Computed properties of Sc3TiNb2Ag3 (Fmm2)

Sc3TiNb2Ag3 was derived from ScNbAg (I4mm; itself made from Zr2Ag by substitution) by replacing 33.3% of the Nb by Ti in an ordered pattern.

The geometry is from PBE (VASP, 450 eV cutoff) under symmetry constraints. Values from the machine-learned potential PET-OMAD-S follow a separate relaxation.

Computing times, on virtual CPUs of a shared server
Method | k-points | One run
PBE (VASP) | 10×10×10 | 3.8 min on 8 CPUs
PET-OMAD-S | n/a | under 1 s on 1 CPU
One run is the wall time to compute the 9-atom cell from scratch, at fixed geometry with those k-points, plus any analysis of its bands, orbitals and charges, which differs between methods.

The density of states is a broadened average over interpolated bands, and can be 20% or more from the value at the Fermi level itself.

The crystal is orthorhombic (Fmm2). Its primitive cell in extended XYZ format, in Å:
9
Lattice="-3.0642 3.0642 0 3.0706 6.1348 0 1.5321 -1.5321 -6.1952" pbc="T T T"
Sc 3.057 3.057 -4.118
Sc 0.011 0.011 -4.118
Sc 0.002 3.066 -4.085
Ti -1.53 4.598 -2.036
Nb 1.555 4.619 -2.05
Nb 1.52 7.648 -2.05
Ag -0.012 6.117 -0.031
Ag 0.016 0.016 -0.031
Ag 0.002 3.066 -0.066

At 0 K, PET-OMAD-S finds no imaginary vibration in a supercell of 72 atoms. Its PBE energy of mixing from ScNbAg and ScTiAg in the I4mm structure is −12 meV/atom.

Property | Method and value
Formation energy (eV/atom) | PBE gives −0.003, PET-OMAD-S gives −0.015
Volume per atom (Å³) | PBE gives 19.42, PET-OMAD-S gives 18.53
Bulk modulus (GPa) | PET-OMAD-S gives 96
Density of states within 0.4 eV of E_F (states/eV per atom) | PBE gives 0.75

It has no band gap in PBE, and the states at the Fermi level are mainly Nb d, Sc d and Ti d.